Relaxed structures: HfZrSe3Te

In HfZrSe3Te, one Te atom in 4 was replaced by S, Sb or Bi. All runs used one cell of 24 atoms, in which the atoms and the lattice relaxed.

Bi substituting for Te in HfZrSe3Te (P3m1), 1 in 4, relaxed in r2SCAN+D3(BJ) (VASP):
{"group": "P3m1", "cell": {"a": 7.575, "c": 12.809}, "sites": [["Bi", "1a", 0, 0, 0.1469], ["Hf", "1c", "2/3", "1/3", 0.9835], ["Hf", "3d", 0.1668, 0.3336, 0.9816], ["Se", "1a", 0, 0, 0.6281], ["Se", "1b", "1/3", "2/3", 0.383], ["Se", "1b", "1/3", "2/3", 0.8665], ["Se", "3d", 0.3328, 0.1664, 0.3831], ["Se", "3d", 0.3342, 0.1671, 0.867], ["Se", "3d", 0.5002, 0.0003, 0.6282], ["Te", "3d", 0.5003, 0.0006, 0.1299], ["Zr", "1c", "2/3", "1/3", 0.505], ["Zr", "3d", 0.1668, 0.3336, 0.506]]}

Bi substituting for Te in HfZrSe3Te (P3m1), 1 in 4, relaxed in rev-vdW-DF2 (VASP):
{"group": "P3m1", "cell": {"a": 7.525, "c": 12.75}, "sites": [["Bi", "1a", 0, 0, 0.1516], ["Hf", "1c", "2/3", "1/3", 0.9836], ["Hf", "3d", 0.1672, 0.3344, 0.9819], ["Se", "1a", 0, 0, 0.6307], ["Se", "1b", "1/3", "2/3", 0.3795], ["Se", "1b", "1/3", "2/3", 0.8629], ["Se", "3d", 0.3327, 0.1664, 0.3796], ["Se", "3d", 0.3339, 0.1669, 0.8639], ["Se", "3d", 0.5002, 0.0004, 0.6309], ["Te", "3d", 0.5003, 0.0005, 0.1338], ["Zr", "1c", "2/3", "1/3", 0.5047], ["Zr", "3d", 0.1668, 0.3337, 0.5056]]}
